Computed properties of PtIn3 (P63/mmc)

PtIn3 was modelled from AuHg3 (P63/mmc) by replacing Hg by Mg, then replacing Au by Pt, then replacing Mg by In.

How was it computed?
Quantum ESPRESSO relaxed the cell in PBE, with SPMS 1.0 norm-conserving PBE pseudopotentials, cutoffs of 60 Ry for the orbitals and 240 Ry for the density, and Gaussian smearing of 0.1 eV. A copy was also relaxed with the machine-learned potential PET-OMat-S.

Computing times, on virtual CPUs of a shared server
Method | k-points | One run
PBE (Quantum ESPRESSO) | 7×7×8 | 2.2 min on 8 CPUs
r2SCAN (VASP) | 7×7×8 | not given
PET-OMat-S | n/a | under 1 s on 1 CPU
One run is the wall time to compute the 8-atom cell from scratch, at fixed geometry with those k-points, plus any analysis of its bands, orbitals and charges, which differs between methods.

The cell's proportions changed by 71% as it relaxed. A machine-learned potential finds that this structure, once disturbed, distorts and gains at least 182 meV per atom. The density of states is a broadened average over interpolated bands, and can be 20% or more from the value at the Fermi level itself.

Where are the atoms?
The crystal is hexagonal (P63/mmc). Its primitive cell in JSON:
{"lattice_angstrom": [[6.9727, 4.0257, 0.0], [-6.9727, 4.0257, 0.0], [0.0, 0.0, 3.7341]], "species": ["Pt", "Pt", "In", "In", "In", "In", "In", "In"], "fractional": [[0.6667, 0.3333, 0.25], [0.3333, 0.6667, 0.75], [0.3725, 0.1862, 0.75], [0.8138, 0.1862, 0.75], [0.8138, 0.6275, 0.75], [0.6275, 0.8138, 0.25], [0.1862, 0.8138, 0.25], [0.1862, 0.3725, 0.25]]}

What does the calculation predict?
Method | Formation energy (eV/atom) | Volume per atom (Å³) | Density of states at E_F (states/eV per atom)
PBE | −0.064 | 26.20 | 0.44
PET-OMat-S | −0.104 | 25.72 | n/a

It has no band gap in PBE.

What is known of its stability?
At 0 K, PET-OMat-S finds it unstable against strain.